Tetragonal Ca3AsNbO7 from first principles

Ca3AsNbO7 was built from Ca3SbVO7 (I4mm; itself made from Sr3Ru2O7 by substitution) by replacing Sb by Bi, then replacing V by Ta, then replacing Bi by As, then replacing Ta by Nb.

Method
PBE+D3(BJ): plane-wave DFT (VASP), gave the structure

Computing times, on virtual CPUs of a shared server
Method | k-points | One run
PBE+D3(BJ) (VASP) | 7×7×7 | 5.4 min on 1 CPU
One run is the wall time to compute the 12-atom cell from scratch, at fixed geometry with those k-points, plus any analysis of its bands, orbitals and charges, which differs between methods.

A machine-learned potential finds that this structure, once disturbed, distorts and gains at least 154 meV per atom. The density of states is a broadened average over interpolated bands, and can be 20% or more from the value at the Fermi level itself.

Structure
data_Ca3AsNbO7
_symmetry_space_group_name_H-M 'I4mm'
_symmetry_Int_Tables_number 107
_cell_length_a 3.986
_cell_length_b 3.986
_cell_length_c 20.409
_cell_angle_alpha 90
_cell_angle_beta 90
_cell_angle_gamma 90
loop_
_atom_site_label
_atom_site_fract_x
_atom_site_fract_y
_atom_site_fract_z
O1 0 0.5 0.112
O2 0 0.5 0.3971
O3 0 0 0.2056
O4 0 0 0.012
O5 0 0 0.7967
Ca1 0 0 0.4755
Ca2 0 0 0.312
Ca3 0 0 0.687
Nb1 0 0 0.1048
As1 0 0 0.8882

Properties
Property | PBE+D3(BJ)
Formation energy (eV/atom) | −2.526
Volume per atom (Å³) | 13.51
Density of states within 0.4 eV of E_F (states/eV per atom) | 0.07

It has no band gap in PBE+D3(BJ), and the states at the Fermi level are mainly O p and Nb d.